Relaxed structures: Nb2O5

Hydrostatic pressure was applied to Nb2O5. The atoms and the lattice relaxed at each pressure.

Nb2O5 (P-1), relaxed in HSE06+D3 (VASP):
{"group": "P-1", "cell": {"a": 3.811, "b": 5.207, "c": 5.564, "alpha": 111.07, "beta": 107.23, "gamma": 101.21}, "sites": [["Nb", "2i", 0.4, 0.2885, 0.1991], ["O", "1e", 0.5, 0.5, 0], ["O", "2i", 0.1617, 0.8692, 0.8851], ["O", "2i", 0.3336, 0.6594, 0.4419]]}

Nb2O5 (P-1), relaxed in rev-vdW-DF2 (VASP):
{"group": "P-1", "cell": {"a": 3.812, "b": 5.152, "c": 5.593, "alpha": 109.69, "beta": 108.5, "gamma": 100.29}, "sites": [["Nb", "2i", 0.4005, 0.287, 0.2035], ["O", "1e", 0.5, 0.5, 0], ["O", "2i", 0.1577, 0.8781, 0.872], ["O", "2i", 0.3213, 0.6585, 0.4311]]}

Nb2O5 (P-1), relaxed in r2SCAN+D3(BJ) (VASP):
{"group": "P-1", "cell": {"a": 3.782, "b": 5.098, "c": 5.555, "alpha": 109.0, "beta": 108.75, "gamma": 100.16}, "sites": [["Nb", "2i", 0.4007, 0.2859, 0.2051], ["O", "1e", 0.5, 0.5, 0], ["O", "2i", 0.1563, 0.8818, 0.8675], ["O", "2i", 0.3183, 0.6574, 0.4279]]}

Nb2O5 (P-1), at 4 GPa, relaxed in HSE06+D3 (VASP):
{"group": "P-1", "cell": {"a": 3.699, "b": 4.85, "c": 5.437, "alpha": 106.49, "beta": 109.61, "gamma": 99.17}, "sites": [["Nb", "2i", 0.3982, 0.2801, 0.2124], ["O", "1e", 0.5, 0.5, 0], ["O", "2i", 0.152, 0.897, 0.8508], ["O", "2i", 0.3099, 0.6609, 0.4149]]}

Nb2O5 (P-1), at 4 GPa, relaxed in rev-vdW-DF2 (VASP):
{"group": "P-1", "cell": {"a": 3.705, "b": 4.76, "c": 5.436, "alpha": 69.2, "beta": 70.17, "gamma": 81.22}, "sites": [["Nb", "2i", 0.3213, 0.2748, 0.2822], ["O", "1g", 0, 0.5, 0.5], ["O", "2i", 0.192, 0.9069, 0.6575], ["O", "2i", 0.3969, 0.336, 0.9051]]}

Nb2O5 (P-1), at 4 GPa, relaxed in r2SCAN+D3(BJ) (VASP):
{"group": "P-1", "cell": {"a": 3.685, "b": 4.734, "c": 5.421, "alpha": 104.27, "beta": 109.75, "gamma": 98.99}, "sites": [["Nb", "2i", 0.3967, 0.2744, 0.2185], ["O", "1e", 0.5, 0.5, 0], ["O", "2i", 0.1508, 0.9072, 0.8425], ["O", "2i", 0.3037, 0.6641, 0.4055]]}

Nb2O5 (P-1), at 8 GPa, relaxed in HSE06+D3 (VASP):
{"group": "P-1", "cell": {"a": 3.807, "b": 4.059, "c": 5.18, "alpha": 92.18, "beta": 106.91, "gamma": 104.0}, "sites": [["Nb", "2i", 0.3753, 0.2097, 0.2409], ["O", "1e", 0.5, 0.5, 0], ["O", "2i", 0.1516, 0.9076, 0.8383], ["O", "2i", 0.3354, 0.7044, 0.3841]]}

Nb2O5 (P-1), at 8 GPa, relaxed in rev-vdW-DF2 (VASP):
{"group": "P-1", "cell": {"a": 3.837, "b": 4.087, "c": 5.216, "alpha": 92.05, "beta": 106.76, "gamma": 104.16}, "sites": [["Nb", "2i", 0.3736, 0.2085, 0.2419], ["O", "1e", 0.5, 0.5, 0], ["O", "2i", 0.1545, 0.9088, 0.8385], ["O", "2i", 0.3303, 0.7033, 0.383]]}

Nb2O5 (P-1), at 8 GPa, relaxed in r2SCAN+D3(BJ) (VASP):
{"group": "P-1", "cell": {"a": 3.815, "b": 4.081, "c": 5.206, "alpha": 92.09, "beta": 106.79, "gamma": 104.13}, "sites": [["Nb", "2i", 0.3752, 0.21, 0.2419], ["O", "1e", 0.5, 0.5, 0], ["O", "2i", 0.1534, 0.909, 0.838], ["O", "2i", 0.3315, 0.7034, 0.3834]]}

Nb2O5 (P-1), at 12 GPa, relaxed in HSE06+D3 (VASP):
{"group": "P-1", "cell": {"a": 3.783, "b": 4.032, "c": 5.154, "alpha": 92.32, "beta": 106.74, "gamma": 103.89}, "sites": [["Nb", "2i", 0.3751, 0.2098, 0.2415], ["O", "1e", 0.5, 0.5, 0], ["O", "2i", 0.1538, 0.9098, 0.8375], ["O", "2i", 0.3305, 0.7029, 0.3832]]}

Nb2O5 (P-1), at 12 GPa, relaxed in rev-vdW-DF2 (VASP):
{"group": "P-1", "cell": {"a": 3.812, "b": 4.059, "c": 5.184, "alpha": 92.18, "beta": 106.57, "gamma": 104.06}, "sites": [["Nb", "2i", 0.373, 0.2085, 0.2426], ["O", "1e", 0.5, 0.5, 0], ["O", "2i", 0.1569, 0.9111, 0.8377], ["O", "2i", 0.3245, 0.7015, 0.3821]]}

Nb2O5 (P-1), at 12 GPa, relaxed in r2SCAN+D3(BJ) (VASP):
{"group": "P-1", "cell": {"a": 3.791, "b": 4.053, "c": 5.177, "alpha": 92.19, "beta": 106.61, "gamma": 104.05}, "sites": [["Nb", "2i", 0.3746, 0.21, 0.2426], ["O", "1e", 0.5, 0.5, 0], ["O", "2i", 0.1557, 0.9113, 0.8374], ["O", "2i", 0.3261, 0.7018, 0.3826]]}

Nb2O5 (P-1), at 16 GPa, relaxed in HSE06+D3 (VASP):
{"group": "P-1", "cell": {"a": 3.763, "b": 4.009, "c": 5.127, "alpha": 92.43, "beta": 106.58, "gamma": 103.81}, "sites": [["Nb", "2i", 0.3744, 0.2096, 0.242], ["O", "1e", 0.5, 0.5, 0], ["O", "2i", 0.156, 0.9116, 0.8372], ["O", "2i", 0.3256, 0.7013, 0.3826]]}

Nb2O5 (P-1), at 16 GPa, relaxed in rev-vdW-DF2 (VASP):
{"group": "P-1", "cell": {"a": 3.79, "b": 4.034, "c": 5.152, "alpha": 92.26, "beta": 106.38, "gamma": 104.0}, "sites": [["Nb", "2i", 0.3719, 0.2083, 0.2432], ["O", "1e", 0.5, 0.5, 0], ["O", "2i", 0.1594, 0.9134, 0.8372], ["O", "2i", 0.319, 0.6999, 0.3815]]}

Nb2O5 (P-1), at 16 GPa, relaxed in r2SCAN+D3(BJ) (VASP):
{"group": "P-1", "cell": {"a": 3.771, "b": 4.03, "c": 5.146, "alpha": 92.27, "beta": 106.44, "gamma": 104.01}, "sites": [["Nb", "2i", 0.3738, 0.2096, 0.2432], ["O", "1e", 0.5, 0.5, 0], ["O", "2i", 0.1579, 0.9133, 0.8367], ["O", "2i", 0.3214, 0.7, 0.3819]]}
